Relaxed structures: BaMgSi

In BaMgSi, a fraction x of the Si atoms was replaced by Ge. Every composition used one cell of 12 atoms with 4 of these sites, and the atoms and the lattice relaxed.

BaMgSi (Pnma), relaxed in PBEsol (GPAW):
{"group": "Pnma", "cell": {"a": 8.15, "b": 4.773, "c": 8.289}, "sites": [["Ba", "4c", 0.0123, 0.25, 0.8203], ["Mg", "4c", 0.1463, 0.25, 0.4291], ["Si", "4c", 0.2004, 0.75, 0.6089]]}

BaMgSi (Pnma), relaxed in LDA (VASP):
{"group": "Pnma", "cell": {"a": 8.097, "b": 4.731, "c": 8.077}, "sites": [["Ba", "4c", 0.0115, 0.25, 0.8235], ["Mg", "4c", 0.147, 0.25, 0.4278], ["Si", "4c", 0.1977, 0.75, 0.6104]]}

BaMgSi (Pnma), relaxed in rSCAN (GPAW):
{"group": "Pnma", "cell": {"a": 8.228, "b": 4.788, "c": 8.524}, "sites": [["Ba", "4c", 0.0127, 0.25, 0.8199], ["Mg", "4c", 0.141, 0.25, 0.4332], ["Si", "4c", 0.2012, 0.75, 0.6072]]}

BaMgSi (Pnma), relaxed in mBEEF (VASP):
{"group": "Pnma", "cell": {"a": 8.176, "b": 4.743, "c": 8.586}, "sites": [["Ba", "4c", 0.0138, 0.25, 0.8191], ["Mg", "4c", 0.1389, 0.25, 0.4355], ["Si", "4c", 0.2021, 0.75, 0.607]]}

BaMgSi (Pnma), relaxed in revM06 (VASP):
{"group": "Pnma", "cell": {"a": 8.22, "b": 4.791, "c": 8.419}, "sites": [["Ba", "4c", 0.0112, 0.25, 0.8172], ["Mg", "4c", 0.1447, 0.25, 0.4302], ["Si", "4c", 0.1992, 0.75, 0.6057]]}

Ba4Mg4Si3Ge (Pm), relaxed in PBEsol (GPAW):
{"group": "Pm", "cell": {"a": 8.154, "b": 4.777, "c": 8.328, "beta": 90.23}, "sites": [["Ba", "1a", 0.4875, 0, 0.6811], ["Ba", "1a", 0.9874, 0, 0.8202], ["Ba", "1b", 0.0132, 0.5, 0.179], ["Ba", "1b", 0.5117, 0.5, 0.3196], ["Ge", "1b", 0.7982, 0.5, 0.609], ["Mg", "1a", 0.3541, 0, 0.0704], ["Mg", "1a", 0.8544, 0, 0.4272], ["Mg", "1b", 0.1476, 0.5, 0.5704], ["Mg", "1b", 0.6448, 0.5, 0.932], ["Si", "1a", 0.201, 0, 0.391], ["Si", "1a", 0.701, 0, 0.1088], ["Si", "1b", 0.2992, 0.5, 0.8915]]}

Ba2Mg2SiGe (Pmc21), relaxed in PBEsol (GPAW):
{"group": "Pmc2_1", "cell": {"a": 4.782, "b": 8.366, "c": 8.16}, "sites": [["Ba", "2a", 0, 0.0689, 0.5129], ["Ba", "2b", 0.5, 0.4296, 0.4873], ["Ge", "2b", 0.5, 0.1412, 0.2022], ["Mg", "2a", 0, 0.3223, 0.1452], ["Mg", "2b", 0.5, 0.1825, 0.8539], ["Si", "2a", 0, 0.3591, 0.7984]]}

Ba2Mg2SiGe (Pmc21), relaxed in LDA (VASP):
{"group": "Pmc2_1", "cell": {"a": 4.735, "b": 8.134, "c": 8.101}, "sites": [["Ba", "2a", 0, 0.0725, 0.5123], ["Ba", "2b", 0.5, 0.4263, 0.4879], ["Ge", "2b", 0.5, 0.1395, 0.1991], ["Mg", "2a", 0, 0.3231, 0.1461], ["Mg", "2b", 0.5, 0.1802, 0.8533], ["Si", "2a", 0, 0.3606, 0.8013]]}

Ba2Mg2SiGe (Pmc21), relaxed in rSCAN (GPAW):
{"group": "Pmc2_1", "cell": {"a": 4.784, "b": 8.646, "c": 8.23}, "sites": [["Ba", "2a", 0, 0.0686, 0.5131], ["Ba", "2b", 0.5, 0.4296, 0.4868], ["Ge", "2b", 0.5, 0.1435, 0.2034], ["Mg", "2a", 0, 0.3169, 0.1391], ["Mg", "2b", 0.5, 0.1882, 0.8605], ["Si", "2a", 0, 0.3572, 0.7971]]}

Ba2Mg2SiGe (Pmc21), relaxed in mBEEF (VASP):
{"group": "Pmc2_1", "cell": {"a": 4.809, "b": 8.521, "c": 8.18}, "sites": [["Ba", "2a", 0, 0.065, 0.5135], ["Ba", "2b", 0.5, 0.4311, 0.486], ["Ge", "2b", 0.5, 0.1457, 0.203], ["Mg", "2a", 0, 0.3225, 0.1419], ["Mg", "2b", 0.5, 0.1851, 0.8574], ["Si", "2a", 0, 0.3564, 0.7982]]}

Ba2Mg2SiGe (Pmc21), relaxed in revM06 (VASP):
{"group": "Pmc2_1", "cell": {"a": 4.795, "b": 8.507, "c": 8.229}, "sites": [["Ba", "2a", 0, 0.0671, 0.5114], ["Ba", "2b", 0.5, 0.4332, 0.4888], ["Ge", "2b", 0.5, 0.1447, 0.2012], ["Mg", "2a", 0, 0.3197, 0.1431], ["Mg", "2b", 0.5, 0.1831, 0.8558], ["Si", "2a", 0, 0.3557, 0.7996]]}

Ba4Mg4SiGe3 (Pm), relaxed in PBEsol (GPAW):
{"group": "Pm", "cell": {"a": 8.165, "b": 4.787, "c": 8.405, "beta": 90.23}, "sites": [["Ba", "1a", 0.4876, 0, 0.6817], ["Ba", "1a", 0.9862, 0, 0.8197], ["Ba", "1b", 0.0131, 0.5, 0.1796], ["Ba", "1b", 0.5129, 0.5, 0.3192], ["Ge", "1a", 0.203, 0, 0.3907], ["Ge", "1b", 0.2971, 0.5, 0.8912], ["Ge", "1b", 0.7972, 0.5, 0.6089], ["Mg", "1a", 0.3563, 0, 0.0694], ["Mg", "1a", 0.8534, 0, 0.4281], ["Mg", "1b", 0.1454, 0.5, 0.5694], ["Mg", "1b", 0.6456, 0.5, 0.9331], ["Si", "1a", 0.702, 0, 0.1088]]}

BaMgGe (Pnma), relaxed in PBEsol (GPAW):
{"group": "Pnma", "cell": {"a": 8.17, "b": 4.792, "c": 8.444}, "sites": [["Ba", "4c", 0.0133, 0.25, 0.8192], ["Ge", "4c", 0.2035, 0.75, 0.609], ["Mg", "4c", 0.145, 0.25, 0.4312]]}

BaMgGe (Pnma), relaxed in LDA (VASP):
{"group": "Pnma", "cell": {"a": 8.105, "b": 4.74, "c": 8.19}, "sites": [["Ba", "4c", 0.0129, 0.25, 0.8226], ["Ge", "4c", 0.2001, 0.75, 0.6106], ["Mg", "4c", 0.1459, 0.25, 0.4292]]}

BaMgGe (Pnma), relaxed in mBEEF (VASP):
{"group": "Pnma", "cell": {"a": 8.17, "b": 4.811, "c": 8.736}, "sites": [["Ba", "4c", 0.0145, 0.25, 0.8181], ["Ge", "4c", 0.2033, 0.75, 0.61], ["Mg", "4c", 0.1397, 0.25, 0.4366]]}
